Relaxed structures: Ir5Co9

The amount of Au in Ir5Co9 was varied, by putting it in place of one Ir atom (site 3 of 5) in cells of 42 and 14 atoms. In each cell the atoms and the lattice relaxed.

Ir5Co9 (P3m1), spin-polarized, relaxed in r2SCAN (doubtful):
{"group": "P3m1", "cell": {"a": 2.638, "c": 28.758}, "sites": [["Co", "1a", 0, 0, 0.3949], ["Co", "1a", 0, 0, 0.5288], ["Co", "1a", 0, 0, 0.6758], ["Co", "1a", 0, 0, 0.8229], ["Co", "1c", "2/3", "1/3", 0.0355], ["Co", "1c", "2/3", "1/3", 0.1824], ["Co", "1c", "2/3", "1/3", 0.3292], ["Co", "1c", "2/3", "1/3", 0.4631], ["Co", "1c", "2/3", "1/3", 0.8886], ["Ir", "1a", 0, 0, 0.109], ["Ir", "1a", 0, 0, 0.2552], ["Ir", "1a", 0, 0, 0.9629], ["Ir", "1c", "2/3", "1/3", 0.6029], ["Ir", "1c", "2/3", "1/3", 0.7486]]}

Au substituting for Ir (site 3 of 5) in Ir5Co9 (P3m1), 6.67% Au, spin-polarized, relaxed in PBEsol:
{"group": "P31m", "cell": {"a": 4.533, "c": 28.518}, "sites": [["Au", "1a", 0, 0, 0.3971], ["Co", "1a", 0, 0, 0.1093], ["Co", "1a", 0, 0, 0.5387], ["Co", "1a", 0, 0, 0.6731], ["Co", "1a", 0, 0, 0.8187], ["Co", "1a", 0, 0, 0.9635], ["Co", "2b", "1/3", "2/3", 0.1093], ["Co", "2b", "1/3", "2/3", 0.5389], ["Co", "2b", "1/3", "2/3", 0.673], ["Co", "2b", "1/3", "2/3", 0.8187], ["Co", "2b", "1/3", "2/3", 0.9634], ["Co", "3c", 0, 0.6571, 0.322], ["Co", "3c", 0, 0.6603, 0.4727], ["Co", "3c", 0, 0.6671, 0.6065], ["Co", "3c", 0, 0.6673, 0.1759], ["Ir", "1a", 0, 0, 0.2501], ["Ir", "2b", "1/3", "2/3", 0.2489], ["Ir", "2b", "1/3", "2/3", 0.3971], ["Ir", "3c", 0, 0.6666, 0.7461], ["Ir", "3c", 0, 0.6666, 0.8911], ["Ir", "3c", 0, 0.6667, 0.036]]}

Au substituting for Ir (site 3 of 5) in Ir5Co9 (P3m1), 6.67% Au, spin-polarized, relaxed in r2SCAN (doubtful):
{"group": "P31m", "cell": {"a": 4.568, "c": 28.901}, "sites": [["Au", "1a", 0, 0, 0.3976], ["Co", "1a", 0, 0, 0.1104], ["Co", "1a", 0, 0, 0.5372], ["Co", "1a", 0, 0, 0.672], ["Co", "1a", 0, 0, 0.8181], ["Co", "1a", 0, 0, 0.9642], ["Co", "2b", "1/3", "2/3", 0.1106], ["Co", "2b", "1/3", "2/3", 0.538], ["Co", "2b", "1/3", "2/3", 0.6718], ["Co", "2b", "1/3", "2/3", 0.8181], ["Co", "2b", "1/3", "2/3", 0.9642], ["Co", "3c", 0, 0.6588, 0.4727], ["Co", "3c", 0, 0.6594, 0.3221], ["Co", "3c", 0, 0.6675, 0.1759], ["Co", "3c", 0, 0.6678, 0.6065], ["Ir", "1a", 0, 0, 0.2504], ["Ir", "2b", "1/3", "2/3", 0.2496], ["Ir", "2b", "1/3", "2/3", 0.3968], ["Ir", "3c", 0, 0.6666, 0.7456], ["Ir", "3c", 0, 0.6666, 0.0367], ["Ir", "3c", 0, 0.6667, 0.8911]]}

Au substituting for Ir (site 3 of 5) in Ir5Co9 (P3m1), 20% Au, spin-polarized, relaxed in PBEsol:
14
Lattice="2.6263 0 0 -1.3131 2.2744 0 0 0 28.669" pbc="T T T"
Co 1.313 0.758 1.065
Ir 0 0 3.126
Co 1.313 0.758 5.184
Ir 0 0 7.246
Co 1.313 0.758 9.325
Co 0 0 11.213
Co 1.313 0.758 13.146
Co 0 0 15.001
Au 1.313 0.758 17.281
Co 0 0 19.554
Ir 1.313 0.758 21.597
Co 0 0 23.689
Co 1.313 0.758 25.586
Ir 0 0 27.671

Au substituting for Ir (site 3 of 5) in Ir5Co9 (P3m1), 20% Au, spin-polarized, relaxed in r2SCAN (doubtful):
14
Lattice="2.6496 0 0 -1.3248 2.2946 0 0 0 29.0252" pbc="T T T"
Co 1.325 0.765 1.055
Ir 0 0 3.16
Co 1.325 0.765 5.266
Ir 0 0 7.352
Co 1.325 0.765 9.475
Co 0 0 11.354
Co 1.325 0.765 13.339
Co 0 0 15.189
Au 1.325 0.765 17.493
Co 0 0 19.793
Ir 1.325 0.765 21.854
Co 0 0 23.985
Co 1.325 0.765 25.87
Ir 0 0 27.991
